Relaxed structures: Sr2PdAg

In Sr2PdAg, one Sr atom in 16 was replaced by Mg, K or La. All runs used one cell of 32 atoms, in which the atoms and the lattice relaxed.

Sr2PdAg (P4/mmm), relaxed in r2SCAN:
{"group": "P4/mmm", "cell": {"a": 3.792, "c": 7.618}, "sites": [["Ag", "1d", 0.5, 0.5, 0.5], ["Pd", "1c", 0.5, 0.5, 0], ["Sr", "2g", 0, 0, 0.2352]]}

Sr2PdAg (P4/mmm), relaxed in PBEsol:
{"group": "P4/mmm", "cell": {"a": 3.735, "c": 7.525}, "sites": [["Ag", "1d", 0.5, 0.5, 0.5], ["Pd", "1c", 0.5, 0.5, 0], ["Sr", "2g", 0, 0, 0.2352]]}

Sr2PdAg (P4/mmm), relaxed in HSE06:
{"group": "P4/mmm", "cell": {"a": 3.844, "c": 7.716}, "sites": [["Ag", "1d", 0.5, 0.5, 0.5], ["Pd", "1c", 0.5, 0.5, 0], ["Sr", "2g", 0, 0, 0.234]]}

Sr2PdAg (P4/mmm), relaxed in HISS:
{"group": "P4/mmm", "cell": {"a": 3.856, "c": 7.732}, "sites": [["Ag", "1d", 0.5, 0.5, 0.5], ["Pd", "1c", 0.5, 0.5, 0], ["Sr", "2g", 0, 0, 0.2341]]}

Mg substituting for Sr in Sr2PdAg (P4/mmm), 1 in 16, relaxed in r2SCAN:
{"group": "I4mm", "cell": {"a": 10.616, "c": 15.302}, "sites": [["Ag", "8d", 0, 0.2064, 0.2358], ["Ag", "8d", 0, 0.2422, 0.7505], ["Mg", "2a", 0, 0, 0.1049], ["Pd", "8d", 0, 0.2337, 0.0091], ["Pd", "8d", 0, 0.2545, 0.5032], ["Sr", "2a", 0, 0, 0.3921], ["Sr", "2a", 0, 0, 0.6182], ["Sr", "2a", 0, 0, 0.8876], ["Sr", "4b", 0, 0.5, 0.1207], ["Sr", "4b", 0, 0.5, 0.3814], ["Sr", "8c", 0.2475, 0.2475, 0.117], ["Sr", "8c", 0.2484, 0.2484, 0.3826]]}

Mg substituting for Sr in Sr2PdAg (P4/mmm), 1 in 16, relaxed in PBEsol:
{"group": "I4mm", "cell": {"a": 10.458, "c": 15.098}, "sites": [["Ag", "8d", 0, 0.2076, 0.2361], ["Ag", "8d", 0, 0.2413, 0.7507], ["Mg", "2a", 0, 0, 0.1051], ["Pd", "8d", 0, 0.236, 0.0087], ["Pd", "8d", 0, 0.2554, 0.5029], ["Sr", "2a", 0, 0, 0.3919], ["Sr", "2a", 0, 0, 0.6177], ["Sr", "2a", 0, 0, 0.8874], ["Sr", "4b", 0, 0.5, 0.1215], ["Sr", "4b", 0, 0.5, 0.3812], ["Sr", "8c", 0.2483, 0.2483, 0.3824], ["Sr", "8c", 0.2483, 0.2483, 0.1173]]}

Mg substituting for Sr in Sr2PdAg (P4/mmm), 1 in 16, relaxed in HSE06:
{"group": "I4mm", "cell": {"a": 10.744, "c": 15.497}, "sites": [["Ag", "8d", 0, 0.2065, 0.2358], ["Ag", "8d", 0, 0.2427, 0.7504], ["Mg", "2a", 0, 0, 0.1043], ["Pd", "8d", 0, 0.2322, 0.0097], ["Pd", "8d", 0, 0.2542, 0.503], ["Sr", "2a", 0, 0, 0.3924], ["Sr", "2a", 0, 0, 0.6179], ["Sr", "2a", 0, 0, 0.8884], ["Sr", "4b", 0, 0.5, 0.1195], ["Sr", "4b", 0, 0.5, 0.3821], ["Sr", "8c", 0.2472, 0.2472, 0.1163], ["Sr", "8c", 0.2484, 0.2484, 0.3832]]}

Mg substituting for Sr in Sr2PdAg (P4/mmm), 1 in 16, relaxed in HISS:
{"group": "I4mm", "cell": {"a": 10.768, "c": 15.528}, "sites": [["Ag", "8d", 0, 0.2059, 0.2356], ["Ag", "8d", 0, 0.2421, 0.7503], ["Mg", "2a", 0, 0, 0.1044], ["Pd", "8d", 0, 0.2318, 0.01], ["Pd", "8d", 0, 0.2542, 0.5032], ["Sr", "2a", 0, 0, 0.3925], ["Sr", "2a", 0, 0, 0.6179], ["Sr", "2a", 0, 0, 0.8888], ["Sr", "4b", 0, 0.5, 0.1194], ["Sr", "4b", 0, 0.5, 0.3817], ["Sr", "8c", 0.2472, 0.2472, 0.1162], ["Sr", "8c", 0.2484, 0.2484, 0.3832]]}

K substituting for Sr in Sr2PdAg (P4/mmm), 1 in 16, relaxed in r2SCAN:
{"group": "I4mm", "cell": {"a": 10.729, "c": 15.319}, "sites": [["Ag", "8d", 0, 0.2442, 0.7503], ["Ag", "8d", 0, 0.2558, 0.2538], ["K", "2a", 0, 0, 0.1229], ["Pd", "8d", 0, 0.2516, 0.5002], ["Pd", "8d", 0, 0.2637, 0.9944], ["Sr", "2a", 0, 0, 0.3835], ["Sr", "2a", 0, 0, 0.617], ["Sr", "2a", 0, 0, 0.8941], ["Sr", "4b", 0, 0.5, 0.117], ["Sr", "4b", 0, 0.5, 0.3803], ["Sr", "8c", 0.2464, 0.2464, 0.1162], ["Sr", "8c", 0.2499, 0.2499, 0.3821]]}

K substituting for Sr in Sr2PdAg (P4/mmm), 1 in 16, relaxed in PBEsol:
{"group": "I4mm", "cell": {"a": 10.558, "c": 15.137}, "sites": [["Ag", "8d", 0, 0.2431, 0.7502], ["Ag", "8d", 0, 0.2547, 0.2539], ["K", "2a", 0, 0, 0.1221], ["Pd", "8d", 0, 0.2527, 0.5001], ["Pd", "8d", 0, 0.2644, 0.9946], ["Sr", "2a", 0, 0, 0.3834], ["Sr", "2a", 0, 0, 0.6161], ["Sr", "2a", 0, 0, 0.8938], ["Sr", "4b", 0, 0.5, 0.1177], ["Sr", "4b", 0, 0.5, 0.3799], ["Sr", "8c", 0.2464, 0.2464, 0.1164], ["Sr", "8c", 0.25, 0.25, 0.3822]]}

K substituting for Sr in Sr2PdAg (P4/mmm), 1 in 16, relaxed in HSE06:
{"group": "I4mm", "cell": {"a": 10.874, "c": 15.545}, "sites": [["Ag", "8d", 0, 0.2455, 0.7506], ["Ag", "8d", 0, 0.2575, 0.2539], ["K", "2a", 0, 0, 0.1235], ["Pd", "8d", 0, 0.251, 0.5002], ["Pd", "8d", 0, 0.2643, 0.9937], ["Sr", "2a", 0, 0, 0.3845], ["Sr", "2a", 0, 0, 0.6169], ["Sr", "2a", 0, 0, 0.8954], ["Sr", "4b", 0, 0.5, 0.1159], ["Sr", "4b", 0, 0.5, 0.3815], ["Sr", "8c", 0.2465, 0.2465, 0.1152], ["Sr", "8c", 0.2499, 0.2499, 0.3827]]}

K substituting for Sr in Sr2PdAg (P4/mmm), 1 in 16, relaxed in HISS:
{"group": "I4mm", "cell": {"a": 10.903, "c": 15.57}, "sites": [["Ag", "8d", 0, 0.2458, 0.7507], ["Ag", "8d", 0, 0.258, 0.254], ["K", "2a", 0, 0, 0.1237], ["Pd", "8d", 0, 0.2509, 0.5001], ["Pd", "8d", 0, 0.2643, 0.9935], ["Sr", "2a", 0, 0, 0.3845], ["Sr", "2a", 0, 0, 0.6171], ["Sr", "2a", 0, 0, 0.8955], ["Sr", "4b", 0, 0.5, 0.1158], ["Sr", "4b", 0, 0.5, 0.3816], ["Sr", "8c", 0.2464, 0.2464, 0.1152], ["Sr", "8c", 0.2498, 0.2498, 0.3826]]}

La substituting for Sr in Sr2PdAg (P4/mmm), 1 in 16, relaxed in r2SCAN:
{"group": "I4mm", "cell": {"a": 10.732, "c": 15.213}, "sites": [["Ag", "8d", 0, 0.2442, 0.246], ["Ag", "8d", 0, 0.2531, 0.7498], ["La", "2a", 0, 0, 0.1132], ["Pd", "8d", 0, 0.2333, 0.0069], ["Pd", "8d", 0, 0.249, 0.4995], ["Sr", "2a", 0, 0, 0.3804], ["Sr", "2a", 0, 0, 0.6168], ["Sr", "2a", 0, 0, 0.8754], ["Sr", "4b", 0, 0.5, 0.118], ["Sr", "4b", 0, 0.5, 0.383], ["Sr", "8c", 0.2485, 0.2485, 0.6187], ["Sr", "8c", 0.2496, 0.2496, 0.3822]]}

La substituting for Sr in Sr2PdAg (P4/mmm), 1 in 16, relaxed in PBEsol:
{"group": "I4mm", "cell": {"a": 10.573, "c": 15.018}, "sites": [["Ag", "8d", 0, 0.2441, 0.2459], ["Ag", "8d", 0, 0.2533, 0.7497], ["La", "2a", 0, 0, 0.1136], ["Pd", "8d", 0, 0.2328, 0.0069], ["Pd", "8d", 0, 0.2487, 0.4995], ["Sr", "2a", 0, 0, 0.3808], ["Sr", "2a", 0, 0, 0.6172], ["Sr", "2a", 0, 0, 0.8755], ["Sr", "4b", 0, 0.5, 0.1176], ["Sr", "4b", 0, 0.5, 0.383], ["Sr", "8c", 0.2484, 0.2484, 0.6186], ["Sr", "8c", 0.2496, 0.2496, 0.3823]]}

La substituting for Sr in Sr2PdAg (P4/mmm), 1 in 16, relaxed in HSE06:
{"group": "I4mm", "cell": {"a": 10.853, "c": 15.396}, "sites": [["Ag", "8d", 0, 0.2434, 0.2458], ["Ag", "8d", 0, 0.2532, 0.7497], ["La", "2a", 0, 0, 0.1128], ["Pd", "8d", 0, 0.2321, 0.0074], ["Pd", "8d", 0, 0.2496, 0.4993], ["Sr", "2a", 0, 0, 0.381], ["Sr", "2a", 0, 0, 0.6162], ["Sr", "2a", 0, 0, 0.8762], ["Sr", "4b", 0, 0.5, 0.1174], ["Sr", "4b", 0, 0.5, 0.3834], ["Sr", "8c", 0.2489, 0.2489, 0.618], ["Sr", "8c", 0.2496, 0.2496, 0.3829]]}

La substituting for Sr in Sr2PdAg (P4/mmm), 1 in 16, relaxed in HISS:
{"group": "I4mm", "cell": {"a": 10.888, "c": 15.416}, "sites": [["Ag", "8d", 0, 0.2435, 0.2459], ["Ag", "8d", 0, 0.2529, 0.7496], ["La", "2a", 0, 0, 0.1133], ["Pd", "8d", 0, 0.233, 0.0073], ["Pd", "8d", 0, 0.2496, 0.4993], ["Sr", "2a", 0, 0, 0.3808], ["Sr", "2a", 0, 0, 0.6163], ["Sr", "2a", 0, 0, 0.8764], ["Sr", "4b", 0, 0.5, 0.1177], ["Sr", "4b", 0, 0.5, 0.3833], ["Sr", "8c", 0.2489, 0.2489, 0.618], ["Sr", "8c", 0.2496, 0.2496, 0.3827]]}
